Relaxed structures: SrCa2YPt

One point defect at a time was put into SrCa2YPt: Ca vacancy (site 2 of 2); Ca-on-Y antisite; Y interstitial. The perfect cell has 30 atoms. Its lattice was held, and the atoms relaxed.

SrCa2YPt (P4/mmm), relaxed in r2SCAN:
{"group": "P4/mmm", "cell": {"a": 5.76, "c": 5.471}, "sites": [["Ca", "2e", 0, 0.5, 0.5], ["Pt", "1d", 0.5, 0.5, 0.5], ["Sr", "1a", 0, 0, 0], ["Y", "1c", 0.5, 0.5, 0]]}

A neutral Ca vacancy (site 2 of 2) in SrCa2YPt (P4/mmm), 30-atom cell, relaxed in r2SCAN:
{"group": "C2/m", "cell": {"a": 15.889, "b": 11.52, "c": 12.753, "beta": 111.07}, "sites": [["Ca", "2c", 0, 0, 0.5], ["Ca", "4e", 0.25, 0.25, 0], ["Ca", "4i", 0.1524, 0.5, 0.1546], ["Ca", "4i", 0.1732, 0, 0.1668], ["Ca", "8j", 0.0865, 0.2271, 0.3365], ["Pt", "4h", 0, 0.2787, 0.5], ["Pt", "8j", 0.1664, 0.2508, 0.1672], ["Sr", "4i", 0.0489, 0.5, 0.6769], ["Sr", "4i", 0.0849, 0, 0.8378], ["Sr", "4i", 0.2246, 0.5, 0.5008], ["Y", "4g", 0, 0.2421, 0], ["Y", "8j", 0.1705, 0.2188, 0.6595]]}

A neutral Ca vacancy (site 2 of 2) in SrCa2YPt (P4/mmm), 30-atom cell, relaxed in PBEsol (doubtful: it relaxed to a cell whose proportions differ from the given one's by over 8%):
{"group": "C2/m", "cell": {"a": 15.705, "b": 11.349, "c": 12.579, "beta": 110.75}, "sites": [["Ca", "2c", 0, 0, 0.5], ["Ca", "4e", 0.25, 0.25, 0], ["Ca", "4i", 0.1486, 0.5, 0.1521], ["Ca", "4i", 0.1736, 0, 0.1677], ["Ca", "8j", 0.0859, 0.2248, 0.3365], ["Pt", "4h", 0, 0.2807, 0.5], ["Pt", "8j", 0.1665, 0.251, 0.1678], ["Sr", "4i", 0.0501, 0.5, 0.678], ["Sr", "4i", 0.0879, 0, 0.8378], ["Sr", "4i", 0.2213, 0.5, 0.499], ["Y", "4g", 0, 0.2356, 0], ["Y", "8j", 0.1707, 0.2177, 0.6582]]}

A neutral Ca-on-Y antisite in SrCa2YPt (P4/mmm), 30-atom cell, relaxed in r2SCAN:
{"group": "C2/m", "cell": {"a": 15.889, "b": 11.52, "c": 12.753, "beta": 111.07}, "sites": [["Ca", "2d", 0, 0.5, 0.5], ["Ca", "4g", 0, 0.2503, 0], ["Ca", "4i", 0.084, 0, 0.8333], ["Ca", "4i", 0.0852, 0.5, 0.8352], ["Ca", "4i", 0.2487, 0, 0.4982], ["Ca", "8j", 0.1688, 0.2501, 0.6677], ["Pt", "2a", 0, 0, 0], ["Pt", "2b", 0, 0.5, 0], ["Pt", "4i", 0.1671, 0, 0.6663], ["Pt", "4i", 0.1702, 0.5, 0.6705], ["Sr", "4e", 0.25, 0.25, 0], ["Sr", "8j", 0.0825, 0.2486, 0.3312], ["Y", "2c", 0, 0, 0.5], ["Y", "4i", 0.1649, 0, 0.1647], ["Y", "4i", 0.1664, 0.5, 0.1666]]}

A neutral Ca-on-Y antisite in SrCa2YPt (P4/mmm), 30-atom cell, relaxed in PBEsol (doubtful: it relaxed to a cell whose proportions differ from the given one's by over 8%):
{"group": "C2/m", "cell": {"a": 15.705, "b": 11.349, "c": 12.579, "beta": 110.75}, "sites": [["Ca", "2d", 0, 0.5, 0.5], ["Ca", "4g", 0, 0.2503, 0], ["Ca", "4i", 0.084, 0, 0.8334], ["Ca", "4i", 0.0852, 0.5, 0.8351], ["Ca", "4i", 0.2488, 0, 0.4983], ["Ca", "8j", 0.1687, 0.2501, 0.6677], ["Pt", "2a", 0, 0, 0], ["Pt", "2b", 0, 0.5, 0], ["Pt", "4i", 0.167, 0, 0.6663], ["Pt", "4i", 0.1698, 0.5, 0.6701], ["Sr", "4e", 0.25, 0.25, 0], ["Sr", "8j", 0.0827, 0.248, 0.331], ["Y", "2c", 0, 0, 0.5], ["Y", "4i", 0.1651, 0, 0.1648], ["Y", "4i", 0.1665, 0.5, 0.1666]]}

A neutral Y interstitial in SrCa2YPt (P4/mmm), 30-atom cell, relaxed in r2SCAN:
31
Lattice="-5.7602 5.7602 -5.4709 -5.7602 -5.7602 -5.4709 -11.5204 0 5.4709" pbc="T T T"
Sr -12.524 0.106 -9.163
Sr -19.153 0.082 -7.146
Ca -14.915 0.12 -6.647
Sr -11.118 0.119 -5.439
Y -13.462 -2.973 -5.143
Y -8.419 -2.509 -5.086
Y -13.489 3.24 -5.08
Y -8.464 2.761 -5.043
Ca -16.863 -1.741 -3.961
Ca -16.672 2.043 -3.846
Ca -20.07 0.064 -3.027
Ca -13.847 0.015 -2.701
Pt -14.622 -2.985 -2.636
Ca -5.119 2.593 -2.561
Ca -5.203 -2.414 -2.515
Pt -19.27 -2.764 -2.359
Pt -8.065 -3.001 -2.338
Ca -8.083 0.116 -2.313
Pt -14.246 2.915 -2.32
Pt -8.081 3.209 -2.35
Ca -10.899 -2.405 -2.207
Ca -11.023 2.597 -2.175
Ca -2.291 0.01 -2.07
Pt -18.957 2.746 -2.134
Y -16.867 -3.696 -1.182
Y -16.636 3.927 -1.05
Sr -17.316 0.213 -0.409
Sr -13.889 -2.09 0.36
Y -13.889 2.178 0.393
Sr -4.98 0.126 0.727
Ca -10.384 0.279 1.153

A neutral Y interstitial in SrCa2YPt (P4/mmm), 30-atom cell, relaxed in PBEsol:
31
Lattice="-5.676 5.6744 -5.4261 -5.676 -5.6744 -5.4261 -11.3497 0 5.4237" pbc="T T T"
Sr -12.366 0.104 -9.095
Sr -18.851 0.077 -7.055
Ca -14.699 0.115 -6.576
Sr -10.956 0.113 -5.421
Y -13.246 -2.942 -5.1
Y -8.307 -2.482 -5.052
Y -8.352 2.719 -5.007
Y -13.279 3.191 -5.043
Ca -16.604 -1.735 -3.929
Ca -16.442 2.014 -3.83
Ca -19.795 0.061 -3.042
Ca -13.644 0.022 -2.721
Pt -14.356 -2.926 -2.587
Ca -5.037 2.55 -2.552
Ca -5.097 -2.384 -2.496
Pt -7.949 -2.958 -2.325
Pt -18.966 -2.72 -2.345
Ca -7.968 0.108 -2.302
Pt -14.049 2.885 -2.314
Pt -7.965 3.164 -2.332
Ca -10.773 -2.377 -2.2
Ca -10.872 2.549 -2.153
Pt -18.712 2.72 -2.137
Ca -2.253 0.023 -2.024
Y -16.591 -3.644 -1.128
Y -16.4 3.87 -1.02
Sr -17.069 0.204 -0.443
Sr -13.679 -1.997 0.355
Y -13.689 2.135 0.376
Sr -4.909 0.115 0.737
Ca -10.216 0.266 1.19
